Trigonal La2Sc2InN5 from first principles

This crystal was modelled from Y2Sc2InN5 (R3m; itself made from ScN by substitution) by replacing Y by La.

We optimised the atoms and lattice with plane-wave r2SCAN in our DFT code, keeping the symmetry. We then ran the hybrid HSE06 (VASP) on the result. For comparison we relaxed it with PBEsol (our DFT code) and the machine-learned potential PET-OMat-S.

Computing times, on virtual CPUs of a shared AMD EPYC server
Method | k-points | One run
r2SCAN (our DFT code) | 8×8×8 | 1.7 min on 1 CPU
PBEsol (our DFT code) | 8×8×8 | 76 s on 1 CPU
r2SCAN+D3(BJ) (our DFT code) | 8×8×8 | 65 s on 1 CPU
HISS (our DFT code) | 5×5×5 | 82 s on 2 CPUs
HSE06 (VASP) | 5×5×5 | not given
PET-OMat-S | n/a | under 1 s on 1 CPU
One run is the wall time to compute the 10-atom cell from scratch, at fixed geometry with those k-points, plus any analysis of its bands, orbitals and charges, which differs between methods.

Property | r2SCAN | HSE06 | PBEsol | PET-OMat-S
Band gap (eV) | 0.82 | 1.28 | 0.54 | n/a
Formation energy (eV/atom) | −1.317 | n/a | −1.204 | −1.156
Volume per atom (Å³) | 14.32 | n/a | 14.01 | 14.48
Harmonic-mean electron mass (m_e) | 0.478 | n/a | 0.454 | n/a
Highest TO phonon at Γ (cm⁻¹) | n/a | n/a | 547 | 542

In r2SCAN the gap is indirect; the valence edge is mainly N p. The hybrid HISS in our DFT code disagrees on the band gap, giving 1.63 eV.

At 0 K, PBEsol finds it unstable, with imaginary vibration at the zone centre (down to 97i cm⁻¹).

The crystal is trigonal (R3m). Its primitive cell in extended XYZ format, in Å:
10
Lattice="-3.4372 0 0 1.7186 -2.9767 0 1.7186 0.9922 13.9966" pbc="T T T"
N 0 -1.984 1.799
N 0 0 4.443
N -1.719 -0.992 6.901
N 0 -1.984 9.405
N 0 0 12.637
Sc 0 -1.984 5.565
Sc 0 0 8.076
La 0 0 0.19
La 1.719 -0.992 10.934
In -1.719 -0.992 3.035

La has 6 N at 2.51 to 2.61 Å; Sc has 6 N at 2.28 to 2.39 Å; In has 6 N at 2.34 to 2.43 Å.